Monoclinic CuFeF3 from first principles

The starting structure is that of AgCuF3 (P-1), with Cu replaced by Fe, and Ag replaced by Cu.

VASP relaxed the atoms and the lattice in PBE+U, with PBE PAW potentials (F, Fe_pv, Cu), a 520 eV cutoff, Gaussian smearing of 0.05 eV, U = 5.3 eV on Fe d and 4×4×3 k-points along the computed cell's own vectors. r2SCAN was run once at that geometry, with no U, from the same starting spins. The spins are collinear and spin–orbit coupling is left out, so no moment has an orbital part. An atom's moment is the part within a sphere round it, so the atoms' moments needn't add up to the cell's. In a test, such moments on V to Ni lay typically 0.2 to 0.4 μB from measured ordered moments. In a test, a search of spin orders like the one below ended with antiparallel spins for three in four known antiferromagnets, and with parallel ones for seven in eight ferromagnets.

Computing times, on virtual CPUs of a shared Intel Xeon server
Method | k-points | Work | Runs | Total CPU time
PBE+U (VASP) | 4×4×3 | 1 cell of 20 atoms, relaxed | 7 | 24 h
r2SCAN (VASP) | 4×4×3 | 1 cell of 20 atoms, fixed geometry | 1 | 4.7 h
A total includes any relaxation, mostly from another method's geometry, and further runs for band edges, spin states, other properties or references, whose cells and meshes can differ.

The PBE+U formation energy is against the pure elements, each relaxed by the same method but with no U on Fe. It includes the fitted corrections of Wang et al. (2021) that the Materials Project uses: −0.462 eV for each F and −2.256 eV for each Fe. In a test on known compounds, such values lay typically 0.05 eV per atom from measured enthalpies, and over 0.18 in one case of ten. It doesn't show whether the crystal is stable against other compounds.

The crystal is monoclinic (P21/c). Its 20-atom cell in extended XYZ format, in Å:
20
Lattice="5.9715 -0.0641 -0.0139 0.0575 5.3799 -0.1027 0.0182 -0.0732 8.1697" pbc="T T T"
F 4.331 3.767 7.558
F 1.716 1.475 0.495
F 4.673 1.221 0.596
F 1.375 4.022 7.457
F 4.353 3.878 4.631
F 1.695 1.365 3.423
F 4.705 1.109 3.524
F 1.342 4.133 4.53
F 5.981 1.788 6.043
F 0.066 3.454 2.01
F 2.984 0.696 6.14
F 3.064 4.546 1.914
Fe 0.029 2.69 -0.051
Fe 2.986 -0.032 -0.007
Fe 0.038 2.653 4.034
Fe 2.995 -0.069 4.078
Cu 3.502 2.502 5.74
Cu 2.545 2.741 2.314
Cu 0.491 0.036 6.454
Cu 5.556 5.206 1.599

Spin moments in μB, in the same order of atoms:
PBE+U: −0.01 −0.01 0.01 0.01 0.01 0.01 −0.01 −0.01 0.00 0.00 0.00 0.00 3.78 −3.78 −3.78 3.78 0.00 0.00 0.00 0.00
r2SCAN: −0.02 −0.02 0.02 0.02 0.02 0.02 −0.02 −0.02 0.00 0.00 0.00 0.00 3.68 −3.68 −3.68 3.68 0.00 0.00 0.00 0.00

Property | Method and value
Net spin moment of the 20-atom cell | PBE+U gives 0.00 μB, r2SCAN gives 0.01 μB
Formation energy | PBE+U gives −1.956 eV/atom
Volume | PBE+U gives 13.12 Å³ per atom

In PBE+U the state given has antiparallel spins that cancel, and a gap at the computed k-points. Its spins started with sizes of 5 μB on Fe. The crystal was first relaxed from a start with parallel spins, and two other patterns of signs were then tried at that geometry. The lower lay 12 meV per atom of Fe below the first state, so it was relaxed in its turn and is the one given. The first had parallel spins, with a net moment of 16.00 μB for this cell. An order that wasn't tried may lie lower. The relaxation kept the symmetry of the atoms and their starting spins. Any distortions of under 0.02 Å were then averaged out. The crystal started in the space group P-1 and ended in P21/c. That change may belong to this one state at 0 K, and need not be seen in a sample.